Relaxed structures: Ti4AgAl5

One point defect at a time was put into Ti4AgAl5: Al vacancy (site 1 of 3); Ti vacancy (site 2 of 2). The perfect cell has 40 atoms. Its lattice was held, and the atoms relaxed.

Ti4AgAl5 (P4/mmm), relaxed in r2SCAN+SOC:
{"group": "P4/mmm", "cell": {"a": 2.837, "c": 19.984}, "sites": [["Ag", "1a", 0, 0, 0], ["Al", "1d", 0.5, 0.5, 0.5], ["Al", "2h", 0.5, 0.5, 0.1003], ["Al", "2h", 0.5, 0.5, 0.2989], ["Ti", "2g", 0, 0, 0.1979], ["Ti", "2g", 0, 0, 0.3989]]}

A neutral Al vacancy (site 1 of 3) in Ti4AgAl5 (P4/mmm), 40-atom cell, relaxed in r2SCAN:
{"group": "I4/mmm", "cell": {"a": 5.673, "c": 39.988}, "sites": [["Ag", "8f", 0.25, 0.25, 0.25], ["Al", "2a", 0, 0, 0], ["Al", "4c", 0, 0.5, 0], ["Al", "4e", 0, 0, 0.0996], ["Al", "4e", 0, 0, 0.1992], ["Al", "4e", 0, 0, 0.3006], ["Al", "4e", 0, 0, 0.4011], ["Al", "8g", 0, 0.5, 0.0994], ["Al", "8g", 0, 0.5, 0.1993], ["Ti", "16m", 0.2484, 0.2484, 0.0497], ["Ti", "16m", 0.2495, 0.2495, 0.3501]]}

A neutral Al vacancy (site 1 of 3) in Ti4AgAl5 (P4/mmm), 40-atom cell, relaxed in PBEsol:
{"group": "I4/mmm", "cell": {"a": 5.646, "c": 39.682}, "sites": [["Ag", "8f", 0.25, 0.25, 0.25], ["Al", "2a", 0, 0, 0], ["Al", "4c", 0, 0.5, 0], ["Al", "4e", 0, 0, 0.0995], ["Al", "4e", 0, 0, 0.1993], ["Al", "4e", 0, 0, 0.3006], ["Al", "4e", 0, 0, 0.4011], ["Al", "8g", 0, 0.5, 0.0994], ["Al", "8g", 0, 0.5, 0.1994], ["Ti", "16m", 0.249, 0.249, 0.0498], ["Ti", "16m", 0.2495, 0.2495, 0.3502]]}

A neutral Ti vacancy (site 2 of 2) in Ti4AgAl5 (P4/mmm), 40-atom cell, relaxed in r2SCAN:
{"group": "I4mm", "cell": {"a": 5.673, "c": 39.988}, "sites": [["Ag", "2a", 0, 0, 0.0012], ["Ag", "2a", 0, 0, 0.5011], ["Ag", "4b", 0, 0.5, 0.4996], ["Al", "8c", 0.2483, 0.2483, 0.1508], ["Al", "8c", 0.2486, 0.2486, 0.2487], ["Al", "8c", 0.2498, 0.2498, 0.3497], ["Al", "8c", 0.2498, 0.2498, 0.9497], ["Al", "8c", 0.2499, 0.2499, 0.0511], ["Ti", "2a", 0, 0, 0.0993], ["Ti", "2a", 0, 0, 0.3004], ["Ti", "2a", 0, 0, 0.3999], ["Ti", "2a", 0, 0, 0.5996], ["Ti", "2a", 0, 0, 0.6994], ["Ti", "2a", 0, 0, 0.8003], ["Ti", "2a", 0, 0, 0.9], ["Ti", "4b", 0, 0.5, 0.1013], ["Ti", "4b", 0, 0.5, 0.1997], ["Ti", "4b", 0, 0.5, 0.298], ["Ti", "4b", 0, 0.5, 0.4011]]}

A neutral Ti vacancy (site 2 of 2) in Ti4AgAl5 (P4/mmm), 40-atom cell, relaxed in PBEsol:
{"group": "I4mm", "cell": {"a": 5.646, "c": 39.682}, "sites": [["Ag", "2a", 0, 0, 0.0012], ["Ag", "2a", 0, 0, 0.5011], ["Ag", "4b", 0, 0.5, 0.4996], ["Al", "8c", 0.2475, 0.2475, 0.1511], ["Al", "8c", 0.2479, 0.2479, 0.2486], ["Al", "8c", 0.2499, 0.2499, 0.9497], ["Al", "8c", 0.2499, 0.2499, 0.3495], ["Al", "8c", 0.25, 0.25, 0.0511], ["Ti", "2a", 0, 0, 0.0995], ["Ti", "2a", 0, 0, 0.3004], ["Ti", "2a", 0, 0, 0.3996], ["Ti", "2a", 0, 0, 0.5999], ["Ti", "2a", 0, 0, 0.6994], ["Ti", "2a", 0, 0, 0.8001], ["Ti", "2a", 0, 0, 0.8997], ["Ti", "4b", 0, 0.5, 0.1016], ["Ti", "4b", 0, 0.5, 0.1997], ["Ti", "4b", 0, 0.5, 0.2979], ["Ti", "4b", 0, 0.5, 0.4009]]}

A neutral Ti vacancy (site 2 of 2) in Ti4AgAl5 (P4/mmm), 40-atom cell, relaxed in r2SCAN+SOC:
{"group": "I4mm", "cell": {"a": 5.675, "c": 39.967}, "sites": [["Ag", "2a", 0, 0, 0.0012], ["Ag", "2a", 0, 0, 0.5011], ["Ag", "4b", 0, 0.5, 0.4996], ["Al", "8c", 0.2483, 0.2483, 0.1508], ["Al", "8c", 0.2486, 0.2486, 0.2487], ["Al", "8c", 0.2498, 0.2498, 0.3497], ["Al", "8c", 0.2498, 0.2498, 0.051], ["Al", "8c", 0.2499, 0.2499, 0.9497], ["Ti", "2a", 0, 0, 0.0993], ["Ti", "2a", 0, 0, 0.3004], ["Ti", "2a", 0, 0, 0.3999], ["Ti", "2a", 0, 0, 0.5996], ["Ti", "2a", 0, 0, 0.6994], ["Ti", "2a", 0, 0, 0.8002], ["Ti", "2a", 0, 0, 0.9], ["Ti", "4b", 0, 0.5, 0.1013], ["Ti", "4b", 0, 0.5, 0.1996], ["Ti", "4b", 0, 0.5, 0.298], ["Ti", "4b", 0, 0.5, 0.4012]]}
